Relaxed structures: MnFeNi6

Biaxial strain was applied to MnFeNi6 in the (001) plane. Positive strain is tensile. The atoms and the rest of the lattice relaxed, so that the only stress is the imposed one.

MnFeNi6 (Cmmm), -1.5% biaxial strain in the (001) plane, spin-polarized, relaxed in PBEsol:
{"group": "Cmmm", "cell": {"a": 6.894, "b": 13.791, "c": 3.56}, "sites": [["Fe", "4i", 0, 0.1259, 0], ["Mn", "4i", 0, 0.3758, 0], ["Ni", "2c", 0, 0.5, 0.5], ["Ni", "2d", 0, 0, 0.5], ["Ni", "4e", 0.25, 0.25, 0], ["Ni", "4g", 0.2451, 0, 0], ["Ni", "4j", 0, 0.2496, 0.5], ["Ni", "8q", 0.247, 0.125, 0.5]]}

MnFeNi6 (Cmmm), +1.5% biaxial strain in the (001) plane, spin-polarized, relaxed in PBEsol:
{"group": "Cmmm", "cell": {"a": 7.104, "b": 14.211, "c": 3.442}, "sites": [["Fe", "4i", 0, 0.1255, 0], ["Mn", "4i", 0, 0.3755, 0], ["Ni", "2c", 0, 0.5, 0.5], ["Ni", "2d", 0, 0, 0.5], ["Ni", "4e", 0.25, 0.25, 0], ["Ni", "4g", 0.2459, 0, 0], ["Ni", "4j", 0, 0.249, 0.5], ["Ni", "8q", 0.2463, 0.125, 0.5]]}

MnFeNi6 (Cmmm), +3% biaxial strain in the (001) plane, spin-polarized, relaxed in PBEsol:
{"group": "Cmmm", "cell": {"a": 7.209, "b": 14.421, "c": 3.381}, "sites": [["Fe", "4i", 0, 0.1253, 0], ["Mn", "4i", 0, 0.3753, 0], ["Ni", "2c", 0, 0.5, 0.5], ["Ni", "2d", 0, 0, 0.5], ["Ni", "4e", 0.25, 0.25, 0], ["Ni", "4g", 0.2464, 0, 0], ["Ni", "4j", 0, 0.2485, 0.5], ["Ni", "8q", 0.2459, 0.125, 0.5]]}

MnFeNi6 (Cmmm), +3% biaxial strain in the (001) plane, other dimensions held, spin-polarized, relaxed in PBEsol:
{"group": "Cmmm", "cell": {"a": 7.209, "b": 14.421, "c": 3.502}, "sites": [["Fe", "4i", 0, 0.1255, 0], ["Mn", "4i", 0, 0.3755, 0], ["Ni", "2c", 0, 0.5, 0.5], ["Ni", "2d", 0, 0, 0.5], ["Ni", "4e", 0.25, 0.25, 0], ["Ni", "4g", 0.2453, 0, 0], ["Ni", "4j", 0, 0.2486, 0.5], ["Ni", "8q", 0.2456, 0.125, 0.5]]}
